Relaxed structures: U3Sb4

In U3Sb4, one U atom in 12 was replaced by Zr or Ta. All runs used one cell of 28 atoms, in which the atoms and the lattice relaxed.

U3Sb4 (I-43d), spin-polarized, relaxed in PBEsol (our DFT code):
{"group": "I-43d", "cell": {"a": 8.951}, "sites": [["Sb", "16c", 0.0796, 0.0796, 0.0796], ["U", "12a", 0, 0.25, 0.375]]}

U3Sb4 (I-43d), spin-polarized, relaxed in LDA (our DFT code):
{"group": "I-43d", "cell": {"a": 8.883}, "sites": [["Sb", "16c", 0.0794, 0.0794, 0.0794], ["U", "12a", 0, 0.25, 0.375]]}

U3Sb4 (I-43d), spin-polarized, relaxed in r2SCAN (VASP):
{"group": "I-43d", "cell": {"a": 9.245}, "sites": [["Sb", "16c", 0.0795, 0.0795, 0.0795], ["U", "12a", 0, 0.25, 0.375]]}

U3Sb4 (I-43d), spin-polarized, relaxed in MS-PBEl (VASP):
{"group": "I-43d", "cell": {"a": 8.963}, "sites": [["Sb", "16c", 0.0799, 0.0799, 0.0799], ["U", "12a", 0, 0.25, 0.375]]}

Zr substituting for U in U3Sb4 (I-43d), 1 in 12, spin-polarized, relaxed in PBEsol (our DFT code):
{"group": "P-4", "cell": {"a": 8.926, "c": 8.928}, "sites": [["Sb", "4h", 0.0791, 0.6701, 0.0454], ["Sb", "4h", 0.08, 0.829, 0.7042], ["Sb", "4h", 0.1757, 0.4231, 0.4562], ["Sb", "4h", 0.3304, 0.421, 0.7895], ["U", "1a", 0, 0, 0], ["U", "2g", 0, 0.5, 0.7503], ["U", "4h", 0.1239, 0.7489, 0.3749], ["U", "4h", 0.2514, 0.3761, 0.1244], ["Zr", "1d", 0.5, 0.5, 0.5]]}

Zr substituting for U in U3Sb4 (I-43d), 1 in 12, spin-polarized, relaxed in LDA (our DFT code):
{"group": "P-4", "cell": {"a": 8.86, "c": 8.859}, "sites": [["Sb", "4h", 0.0789, 0.6704, 0.0454], ["Sb", "4h", 0.08, 0.8289, 0.7039], ["Sb", "4h", 0.1758, 0.4234, 0.4563], ["Sb", "4h", 0.3303, 0.4212, 0.79], ["U", "1a", 0, 0, 0], ["U", "2g", 0, 0.5, 0.7504], ["U", "4h", 0.1241, 0.749, 0.3746], ["U", "4h", 0.2514, 0.3763, 0.1249], ["Zr", "1d", 0.5, 0.5, 0.5]]}

Ta substituting for U in U3Sb4 (I-43d), 1 in 12, spin-polarized, relaxed in PBEsol (our DFT code):
{"group": "P-4", "cell": {"a": 8.907, "c": 8.905}, "sites": [["Sb", "4h", 0.0792, 0.6701, 0.0454], ["Sb", "4h", 0.0805, 0.8288, 0.7041], ["Sb", "4h", 0.1821, 0.425, 0.457], ["Sb", "4h", 0.3328, 0.4223, 0.7831], ["Ta", "1d", 0.5, 0.5, 0.5], ["U", "1a", 0, 0, 0], ["U", "2g", 0, 0.5, 0.7503], ["U", "4h", 0.1229, 0.7484, 0.3749], ["U", "4h", 0.252, 0.3769, 0.1225]]}

Ta substituting for U in U3Sb4 (I-43d), 1 in 12, spin-polarized, relaxed in LDA (our DFT code):
{"group": "P-4", "cell": {"a": 8.84, "c": 8.84}, "sites": [["Sb", "4h", 0.0789, 0.6702, 0.0454], ["Sb", "4h", 0.0803, 0.8286, 0.704], ["Sb", "4h", 0.1823, 0.425, 0.4569], ["Sb", "4h", 0.3326, 0.4222, 0.7835], ["Ta", "1d", 0.5, 0.5, 0.5], ["U", "1a", 0, 0, 0], ["U", "2g", 0, 0.5, 0.7503], ["U", "4h", 0.1225, 0.7481, 0.3749], ["U", "4h", 0.2522, 0.377, 0.1224]]}
